Lu3TiH8 (Pm-3m)

This crystal was modelled from LuH2 (Fm-3m) by replacing 25% of the Lu by Ti in an ordered pattern.

VASP relaxed the cell in PBEsol, with PBE PAW potentials (H, Ti_sv, Lu), a 520 eV cutoff, Gaussian smearing of 0.1 eV. A copy was also relaxed with the machine-learned potential PET-OMAD-S.

Computing times, on virtual CPUs of a shared server
Method | k-points | One run
PBEsol (VASP) | 6×6×6 | 71 s on 1 CPU
PET-OMAD-S | n/a | 1.3 s on 1 CPU
One run is the wall time to compute the 12-atom cell from scratch, at fixed geometry with those k-points, plus any analysis of its bands, orbitals and charges, which differs between methods.

The thermal expansion is from quasi-harmonic theory to first order, for the perfect crystal. Against 85 measured crystals, PBEsol's mean coefficient was typically 8% off in insulators and 12% in metals, mostly too low, and one time in ten a quarter off or more. The phonons were computed in supercells, with k-meshes of their own and a smearing of 0.3 eV. The learned potential's expansion is only a rough guide: typically 10% off PBEsol's, and at times a third or more. A metal's electrons add a small part, which the learned potential leaves out. The heat capacity is that of harmonic phonons and any free electrons at the static lattice, with the work of expansion. Against 97 measured crystals, PBEsol's heat capacity was typically 1.5% off, and one time in ten 5% or more.

data_Lu3TiH8
_symmetry_space_group_name_H-M 'Pm-3m'
_symmetry_Int_Tables_number 221
_cell_length_a 4.813
_cell_length_b 4.813
_cell_length_c 4.813
_cell_angle_alpha 90
_cell_angle_beta 90
_cell_angle_gamma 90
loop_
_atom_site_label
_atom_site_fract_x
_atom_site_fract_y
_atom_site_fract_z
H1 0.2333 0.2333 0.2333
Ti1 0 0 0
Lu1 0 0.5 0.5

Method | Formation energy (eV/atom) | Volume per atom (Å³) | Mean linear thermal expansion coefficient at 300 K (10⁻⁶/K) | Heat capacity at constant pressure at 300 K (J/(K·mol of atoms))
PBEsol | −0.687 | 9.29 | 5.75 | 10.4
PET-OMAD-S | n/a | 9.19 | 7.81 | 10.9

It has no band gap in PBEsol, and the states at the Fermi level are mainly Ti d and Lu d.

At 0 K, PBEsol finds no imaginary vibration at the zone centre.